Relaxed structures: W2Re

Biaxial strain was applied to W2Re in the (001) plane. Positive strain is tensile. Indices refer to the conventional cell of the ordered crystal (Fmmm). On the cubic axes of the simpler crystal in which W and Re aren't told apart, (001) is of the type {110}. The atoms and the rest of the lattice relaxed, so that the only stress is the imposed one.

W2Re (Fmmm), -1% biaxial strain in the (001) plane, relaxed in PBEsol (VASP):
{"group": "Fmmm", "cell": {"a": 3.095, "b": 4.395, "c": 13.396}, "sites": [["Re", "4a", 0, 0, 0], ["W", "8i", 0, 0, 0.3343]]}

W2Re (Fmmm), +1% biaxial strain in the (001) plane, relaxed in PBEsol (VASP):
{"group": "Fmmm", "cell": {"a": 3.158, "b": 4.483, "c": 13.159}, "sites": [["Re", "4a", 0, 0, 0], ["W", "8i", 0, 0, 0.3343]]}

W2Re (Fmmm), +2% biaxial strain in the (001) plane, relaxed in PBEsol (VASP):
{"group": "Fmmm", "cell": {"a": 3.189, "b": 4.528, "c": 13.044}, "sites": [["Re", "4a", 0, 0, 0], ["W", "8i", 0, 0, 0.3342]]}

W2Re (Fmmm), +2% biaxial strain in the (001) plane, other dimensions held, relaxed in PBEsol (VASP):
{"group": "Fmmm", "cell": {"a": 3.189, "b": 4.528, "c": 13.279}, "sites": [["Re", "4a", 0, 0, 0], ["W", "8i", 0, 0, 0.3343]]}
